RbSe4I (F-43m)

RbSe4I was modelled from RbO4I (F-43m; itself made from CsO4Cl by substitution) by replacing O by Se.

The geometry is from PBE (VASP, 520 eV cutoff) under symmetry constraints. Values from the machine-learned potential MACE-MPA-0 follow a separate relaxation.

Computing times, on virtual CPUs of a shared server
Method | k-points | One run
PBE (VASP) | 8×8×8 | 2.9 min on 1 CPU
r2SCAN (VASP) | 8×8×8 | 2.7 min on 4 CPUs
MACE-MPA-0 | n/a | under 1 s on 1 CPU
One run is the wall time to compute the 6-atom cell from scratch, at fixed geometry with those k-points, plus any analysis of its bands, orbitals and charges, which differs between methods.

A machine-learned potential finds that this structure, once disturbed, distorts and gains at least 426 meV per atom. The density of states is a broadened average over interpolated bands, and can be 20% or more from the value at the Fermi level itself. The formation energy's elemental references include the I2 molecule.

{"space_group": "F-43m (No. 216)", "abc_angstrom": [10.52, 10.52, 10.52], "angles": [90, 90, 90], "sites": [["Se", "16e", 0.0959, 0.0959, 0.0959], ["Rb", "4d", 0.25, 0.25, 0.75], ["I", "4c", 0.25, 0.25, 0.25]]}

At 0 K, local-orbital RPBE in the program SIESTA finds it unstable, with imaginary vibration at the zone centre (down to 130i cm⁻¹). In PBE it is unstable against its elements.

Property | Method and value
Formation energy (eV/atom) | PBE gives 0.125, MACE-MPA-0 gives 0.000
Volume per atom (Å³) | PBE gives 48.51, MACE-MPA-0 gives 52.48
Density of states at E_F (states/eV per atom) | PBE gives 1.68
Highest phonon at Γ (cm⁻¹) | MACE-MPA-0 gives 245

It has no band gap in PBE, and the states at the Fermi level are mainly Se p. Local-orbital RPBE in the program SIESTA disagrees on the highest TO phonon at Γ, giving 172 cm⁻¹.